Relaxed structures: Rh5Co

Films of Rh5Co with (10-10) faces were cut to different thicknesses. Each has the bulk's composition, and bare surfaces. Indices refer to the conventional cell of the ordered crystal (P-3m1). On the cubic axes of the simpler crystal in which Co and Rh aren't told apart, (10-10) is of the type {211}. The in-plane lattice was held at the bulk's, and all atoms relaxed.

The (10-10) surface of Rh5Co (P-3m1), 4.6 Å film, spin-polarized, relaxed in r2SCAN:
12
Lattice="2.6726 0 0 0 12.9716 0 0 0 16.8304" pbc="T T F"
Rh 0 8.634 6.608
Rh 0 2.032 6.677
Rh 1.336 6.499 7.283
Co 1.336 0.036 7.441
Rh 0 4.288 7.923
Rh 0 10.887 7.858
Rh 1.336 8.684 8.907
Rh 1.336 2.085 8.973
Co 0 12.936 9.39
Rh 0 6.473 9.548
Rh 1.336 4.337 10.223
Rh 1.336 10.94 10.153

The (10-10) surface of Rh5Co (P-3m1), 4.6 Å film, spin-polarized, relaxed in PBEsol:
12
Lattice="2.6535 0 0 0 12.8763 0 0 0 16.8304" pbc="T T F"
Rh 0 8.56 6.645
Rh 0 2.019 6.749
Rh 1.327 6.454 7.282
Co 1.327 0.026 7.422
Rh 0 10.816 7.843
Rh 0 4.296 7.941
Rh 1.327 8.58 8.889
Rh 1.327 2.06 8.987
Co 0 12.85 9.408
Rh 0 6.422 9.549
Rh 1.327 10.858 10.082
Rh 1.327 4.316 10.185

The (10-10) surface of Rh5Co (P-3m1), 6.9 Å film, spin-polarized, relaxed in r2SCAN (doubtful):
18
Lattice="2.6726 0 0 0 12.9716 0 0 0 19.1286" pbc="T T F"
Rh 0 8.555 6.564
Rh 0 1.982 6.704
Rh 1.336 6.426 7.288
Co 1.336 12.97 7.511
Rh 0 10.865 7.862
Rh 0 4.269 8.024
Rh 1.336 8.652 8.771
Rh 1.336 2.076 8.951
Co 0 0 9.564
Rh 0 6.486 9.564
Rh 1.336 10.896 10.178
Rh 1.336 4.319 10.357
Rh 0 8.703 11.105
Rh 0 2.106 11.266
Co 1.336 0.002 11.617
Rh 1.336 6.546 11.841
Rh 0 10.989 12.425
Rh 0 4.416 12.565

The (10-10) surface of Rh5Co (P-3m1), 6.9 Å film, spin-polarized, relaxed in PBEsol:
18
Lattice="2.6535 0 0 0 12.8763 0 0 0 19.1286" pbc="T T F"
Rh 0 8.518 6.602
Rh 0 1.952 6.719
Rh 1.327 6.392 7.315
Co 1.327 12.872 7.503
Rh 0 10.798 7.925
Rh 0 4.244 8.009
Rh 1.327 8.609 8.807
Rh 1.327 2.067 8.928
Co 0 0 9.564
Rh 0 6.438 9.564
Rh 1.327 10.809 10.201
Rh 1.327 4.267 10.321
Rh 0 8.633 11.119
Rh 0 2.078 11.203
Co 1.327 0.005 11.626
Rh 1.327 6.484 11.814
Rh 0 10.924 12.41
Rh 0 4.359 12.526

The (10-10) surface of Rh5Co (P-3m1), 9.2 Å film, spin-polarized, relaxed in r2SCAN:
24
Lattice="2.6726 0 0 0 12.9716 0 0 0 21.4269" pbc="T T F"
Rh 0 8.537 6.541
Rh 0 1.951 6.68
Rh 1.336 6.416 7.278
Co 1.336 12.95 7.548
Rh 0 10.849 7.887
Rh 0 4.254 7.975
Rh 1.336 8.634 8.762
Rh 1.336 2.066 8.928
Rh 0 6.434 9.574
Co 0 12.965 9.617
Rh 1.336 10.879 10.211
Rh 1.336 4.303 10.37
Rh 0 8.669 11.057
Rh 0 2.092 11.216
Co 1.336 0.006 11.81
Rh 1.336 6.537 11.853
Rh 0 10.906 12.498
Rh 0 4.337 12.665
Rh 1.336 2.123 13.54
Rh 1.336 8.718 13.452
Co 0 0.022 13.879
Rh 0 6.556 14.149
Rh 1.336 11.021 14.747
Rh 1.336 4.435 14.886

The (10-10) surface of Rh5Co (P-3m1), 9.2 Å film, spin-polarized, relaxed in PBEsol:
24
Lattice="2.6535 0 0 0 12.8763 0 0 0 21.4269" pbc="T T F"
Rh 0 8.526 6.581
Rh 0 1.943 6.692
Rh 1.327 6.403 7.301
Co 1.327 12.866 7.536
Rh 0 10.793 7.946
Rh 0 4.239 7.973
Rh 1.327 8.602 8.801
Rh 1.327 2.055 8.914
Rh 0 6.4 9.58
Co 0 12.867 9.611
Rh 1.327 4.261 10.339
Rh 1.327 10.804 10.262
Rh 0 8.616 11.088
Rh 0 2.072 11.165
Co 1.327 0.009 11.816
Rh 1.327 6.476 11.847
Rh 0 10.821 12.513
Rh 0 4.275 12.625
Rh 1.327 2.083 13.481
Rh 1.327 8.637 13.454
Co 0 0.011 13.891
Rh 0 6.473 14.126
Rh 1.327 10.933 14.734
Rh 1.327 4.35 14.846
